Computed properties of Rh4Cu3Ag2 (Imm2)

This crystal was modelled from Rh4Cu5 (I4/mmm) by replacing 40% of the Cu by Ag in an ordered pattern.

Structure relaxed by r2SCAN in the program VASP. Relaxed separately: PBEsol (VASP).

Computing times, on virtual CPUs of a shared Intel Xeon server
Method | k-points | One run
r2SCAN (VASP) | 9×9×9 | 5.4 min on 16 CPUs
PBEsol (VASP) | 9×9×9 | 2.6 min on 6 CPUs
r2SCAN+rVV10 (VASP) | 9×9×9 | 10 min on 12 CPUs
One run is the wall time to compute the 9-atom cell from scratch, at fixed geometry with those k-points, plus any analysis of its bands, orbitals and charges, which differs between methods.

Optical values are for the mean permittivity over polarisations, from direct transitions, broadened by 0.1 eV or more, and lack excitons, local fields and phonons. They have a k-mesh of their own (12×12×12), which can leave them a few per cent off. Free electrons have Gaussian fillings of 0.2 eV here, and an assumed damping of 0.1 eV. In tests on known metals, the reflectance of orange or red light was typically 5 points off, but up to 30 in coloured ones such as copper and gold. In tests on known crystals, the index and extinction at 193 nm were typically 0.1 off, and at times 0.6. The density of states is a broadened average over interpolated bands, and can be 20% or more from the value at the Fermi level itself.

The crystal is orthorhombic (Imm2). Its primitive cell in extended XYZ format, in Å:
9
Lattice="-4.0595 3.9967 1.9246 4.0595 -3.9967 1.9246 4.0595 3.9967 -1.9246" pbc="T T T"
Ag 0 7.974 0
Ag 0 5.228 0
Cu -1.347 3.994 1.925
Cu 1.347 3.994 1.925
Cu 0 2.646 0
Rh 2.577 2.686 0
Rh 1.331 1.383 1.925
Rh 1.483 -1.31 1.925
Rh -1.331 1.383 1.925

Property | r2SCAN | PBEsol
Formation energy (eV/atom) | 0.182 | 0.193
Volume per atom (Å³) | 13.88 | 13.56
Reflectance at 589 nm (%) | 67.5 | 68.2
Refractive index at 589 nm | 2.87 | 2.76
Extinction coefficient at 193 nm | 1.76 | 1.71
Density of states within 0.4 eV of E_F (states/eV per atom) | 1.10 | 1.15

It has no band gap in r2SCAN, and the states at the Fermi level are mainly Rh d.

In r2SCAN it is unstable against its elements.